Rh7Sn3 (C2/m)

The starting structure is a calculated one from the Alexandria database (agm003291151).

Method
We optimised the atoms and lattice with plane-wave r2SCAN in VASP, keeping the symmetry. We then ran AM05 (VASP) on the result. For comparison we relaxed it with PBEsol (GPAW) and the machine-learned potential MACE-MPA-0.

Computing times, on virtual CPUs of a shared Intel Xeon server
Method | k-points | One run
r2SCAN (VASP) | 8×8×6 | not given
r2SCAN (GPAW) | 8×8×6 | 16 min on 8 CPUs
PBEsol (GPAW) | 8×8×6 | 4 min on 8 CPUs
AM05 (VASP) | 8×8×6 | not given
MS-PBEl (VASP) | 8×8×6 | not given
MACE-MPA-0 | n/a | under 1 s on 1 CPU
One run is the wall time to compute the 10-atom cell from scratch, at fixed geometry with those k-points, plus any analysis of its bands, orbitals and charges, which differs between methods.

The density of states is a broadened average over interpolated bands, and can be 20% or more from the value at the Fermi level itself.

Properties
Property | r2SCAN | PBEsol | MACE-MPA-0 | AM05
Formation energy (eV/atom) | −0.306 | −0.320 | −0.323 | n/a
Volume per atom (Å³) | 15.51 | 15.33 | 15.82 | n/a
Bulk modulus (GPa) | n/a | n/a | 189 | n/a
Density of states at E_F (states/eV per atom) | 0.59 | 0.66 | n/a | 0.68

It has no band gap in r2SCAN, and the states at the Fermi level are mainly Rh d.

Stability
At 0 K, MACE-MPA-0 finds no imaginary vibration in a supercell of 80 atoms.

Structure
Monoclinic, C2/m (No. 12), with a = 14.269 Å, b = 4.047 Å, c = 5.578 Å, β = 105.6°
Rh 2a (0, 0, 0), 4i (0.2034, 0, 0.619), 4i (0.3940, 0, 0.182), 4i (0.5959, 0, 0.318)
Sn 2c (0, 0, 1/2), 4i (0.1916, 0, 0.129)